Tetragonal BaHfSb2S2 from first principles

This crystal was built from SrHfSb2Te2 (P4mm; itself made from LaSbTe by substitution) by replacing Te by S, then replacing Sr by Ba.

r2SCAN: meta-GGA DFT (VASP), gave the structure
PBE: plane-wave DFT (VASP), relaxed for itself
PET-MAD-S 1.6: machine-learned potential, relaxed for itself

Computing times, on virtual CPUs of a shared server
Method | k-points | One run
r2SCAN (VASP) | 8×8×4 | 3.7 min on 1 CPU
PBE (VASP) | 8×8×4 | 2.5 min on 1 CPU
PET-MAD-S 1.6 | n/a | under 1 s on 1 CPU
One run is the wall time to compute the 6-atom cell from scratch, at fixed geometry with those k-points, plus any analysis of its bands, orbitals and charges, which differs between methods.

A machine-learned potential finds that this structure, once disturbed, distorts and gains at least 97 meV per atom. The formation energy's elemental references include the S8 molecule.

The crystal is tetragonal (P4mm). Its primitive cell in POSCAR format:
BaHfSb2S2
1.0
4.113 0 0
0 4.113 0
0 0 9.1524
Ba Sb S Hf
1 2 2 1
Direct
0 0 0.6906
0 0.5 0.0366
0.5 0 0.0366
0 0 0.3576
0.5 0.5 0.5747
0.5 0.5 0.304

Ba has 5 S at 3.05 to 3.10 Å.

Property | Method and value
Formation energy (eV/atom) | r2SCAN gives −1.141, PBE gives −0.970, PET-MAD-S 1.6 gives −1.185
Volume per atom (Å³) | r2SCAN gives 25.81, PBE gives 26.09, PET-MAD-S 1.6 gives 25.67

It has no band gap in r2SCAN.

At 0 K, PET-MAD-S 1.6 finds it unstable, with imaginary vibration at the zone centre (down to 112i cm⁻¹).